Ru3Co2NiAl6 (P-3m1)

The starting structure is that of RuCoAl2 (Fm-3m), with 1/3 of the Co replaced by Ni in one ordered arrangement.

Method
The geometry is from PBEsol (Quantum ESPRESSO, 45 Ry cutoff) under symmetry constraints. Values from the machine-learned potential SevenNet-0 follow a separate relaxation.

Computing times, on virtual CPUs of a shared Intel Xeon server
Method | k-points | One run
PBEsol (Quantum ESPRESSO) | 10×10×4 | 2.5 min on 8 CPUs
SevenNet-0 | n/a | under 1 s on 1 CPU
One run is the wall time to compute the 12-atom cell from scratch, at fixed geometry with those k-points, plus any analysis of its bands, orbitals and charges, which differs between methods.

The properties listed below are for a state with no moment on Co or Ni. The density of states is a broadened average over interpolated bands, and can be 20% or more from the value at the Fermi level itself.

Structure
The crystal is trigonal (P-3m1). Its primitive cell in POSCAR format:
Ru3Co2NiAl6
1.0
4.1135 0 0
-2.0567 3.5624 0
0 0 10.0727
Al Co Ni Ru
6 2 1 3
Direct
0 0 0.7529
0.3333 0.6667 0.5863
0.6667 0.3333 0.4137
0 0 0.2471
0.3333 0.6667 0.0832
0.6667 0.3333 0.9168
0.3333 0.6667 0.8321
0.6667 0.3333 0.1679
0 0 0.5
0.6667 0.3333 0.6643
0.3333 0.6667 0.3357
0 0 0

Stability
At 0 K, SevenNet-0 finds no imaginary vibration in a supercell of 48 atoms.

Properties
Method | Formation energy (eV/atom) | Volume per atom (Å³) | Bulk modulus (GPa) | Density of states within 0.4 eV of E_F (states/eV per atom)
PBEsol | −0.652 | 12.30 | n/a | 0.34
SevenNet-0 | −0.688 | 12.70 | 197 | n/a

It has no band gap in PBEsol, and the states at the Fermi level are mainly Ru d and Co d.